Crystal record: Bi3O4I (P4/mmm)

Bi3O4I was built from Bi3O4Br (P4/mmm) by replacing Br by I.

Method
Structure relaxed by r2SCAN in the program VASP. Relaxed separately: the hybrid HSE06 (VASP), PBEsol (VASP) and the machine-learned potential MACE-MPA-0.

Computing times, on virtual CPUs of a shared Intel Xeon server
Method | k-points | One run
r2SCAN (VASP) | 7×7×3 | 2.6 min on 1 CPU
PBEsol (VASP) | 7×7×3 | 73 s on 1 CPU
LAK (VASP) | 7×7×3 | 2.3 min on 1 CPU
DD-RSH-CAM (VASP) | 4×4×2 | 2.4 min on 12 CPUs
HSE06 (VASP) | 4×4×2 | 3.4 min on 16 CPUs
MACE-MPA-0 | n/a | under 1 s on 1 CPU
One run is the wall time to compute the 8-atom cell from scratch, at fixed geometry with those k-points, plus any analysis of its bands, orbitals and charges, which differs between methods. One run of DD-RSH-CAM (VASP) leaves out the run for its permittivity. Semilocal runs correct the energies, forces and stresses of HSE06 (VASP) for a coarse k-mesh, and a single run's time leaves them out.

Spin-orbit coupling is left out of the properties listed below, though the crystal holds Bi and I. The formation energy's elemental references include the I2 molecule. The HSE06 k-mesh is coarse, which can put its gap about 0.05 eV off.

Structure
The crystal is tetragonal (P4/mmm). Its primitive cell in POSCAR format:
Bi3O4I
1.0
3.9843 0 0
0 3.9843 0
0 0 9.7412
O I Bi
4 1 3
Direct
0 0.5 0.1514
0 0.5 0.8486
0.5 0 0.1514
0.5 0 0.8486
0 0 0.5
0 0 0
0.5 0.5 0.2605
0.5 0.5 0.7395

Properties
Property | r2SCAN | HSE06 | PBEsol | MACE-MPA-0
Band gap (eV) | 1.65 | 2.14 | 1.09 | n/a
Formation energy (eV/atom) | −1.276 | −1.119 | −1.262 | −1.328
Volume per atom (Å³) | 19.33 | 19.15 | 18.80 | 20.01
Mean static permittivity | n/a | n/a | 35.5 | n/a
Bulk modulus (GPa) | 67 | n/a | 67 | 56
Harmonic-mean electron mass (m_e) | 0.236 | 0.233 | 0.205 | n/a
Harmonic-mean hole mass (m_e) | 2.21 | 0.68 | n/a | n/a
Mean electronic permittivity | n/a | n/a | 7.65 | n/a

In r2SCAN the gap is indirect; the valence edge is mainly O p; the conduction edge is mainly Bi p. VdW-DF3-opt2 in the program Quantum ESPRESSO disagrees on the harmonic-mean hole mass, giving 2.79 m_e.

Stability
At 0 K, PBEsol finds no imaginary vibration at the zone centre, though MACE-MPA-0 finds a vibration that is very soft or unstable.